Crystal record: LiBiF4 (I41/amd)

This crystal was built from AgBiF4 (I41/amd) by replacing Ag by Li.

The geometry is from r2SCAN (500 eV cutoff) under symmetry constraints. Values from the hybrid HSE06, PBEsol and the machine-learned potential SevenNet-l3i5 follow a separate relaxation.

Computing times, on virtual CPUs of a shared AMD EPYC server
Method | k-points | One run
r2SCAN | 6×6×6 | 39 s on 1 CPU
PBEsol | 6×6×6 | 26 s on 1 CPU
HSE06 | 3×3×3 | 59 s on 1 CPU
HSE12s | 3×3×3 | 40 s on 1 CPU
SevenNet-l3i5 | n/a | under 1 s on 1 CPU
One run is the wall time to compute the 12-atom cell from scratch, at fixed geometry with those k-points, plus any analysis of its bands, orbitals and charges, which differs between methods. Semilocal runs correct the energies, forces and stresses of HSE06 and HSE12s for a coarse k-mesh, and a single run's time leaves them out.

A machine-learned potential finds that this structure, once disturbed, distorts and gains at least 91 meV per atom. Spin-orbit coupling is left out of the properties listed below, though the crystal holds Bi. The HSE06 k-mesh is coarse, which can put its gap about 0.05 eV off.

Property | r2SCAN | HSE06 | PBEsol | SevenNet-l3i5
Band gap (eV) | 5.18 | 6.10 | 4.59 | n/a
Formation energy (eV/atom) | −2.700 | −2.567 | −2.538 | −2.608
Volume per atom (Å³) | 13.28 | 13.43 | 13.25 | 13.57
Harmonic-mean electron mass (m_e) | 1.049 | 1.013 | 1.016 | n/a
Harmonic-mean hole mass (m_e) | 3.25 | 3.17 | 3.27 | n/a
Mean electronic permittivity | 2.78 | n/a | 2.96 | n/a
Highest TO phonon at Γ (cm⁻¹) | 455 | 456 | 445 | 415

In r2SCAN the gap is indirect; the valence edge is mainly F p and Bi s; the conduction edge is mainly Bi p.

At 0 K, r2SCAN finds it unstable, with imaginary vibration at the zone centre (down to 146i cm⁻¹).

Tetragonal, I41/amd (No. 141, origin choice 1), with a = 5.403 Å, c = 10.915 Å
F 16f (0.253, 1/4, 0.1250)
Li 4b (0, 0, 1/2)
Bi 4a (0, 0, 0)

Li has 8 F at 2.34 Å; Bi has 8 F at 2.36 Å.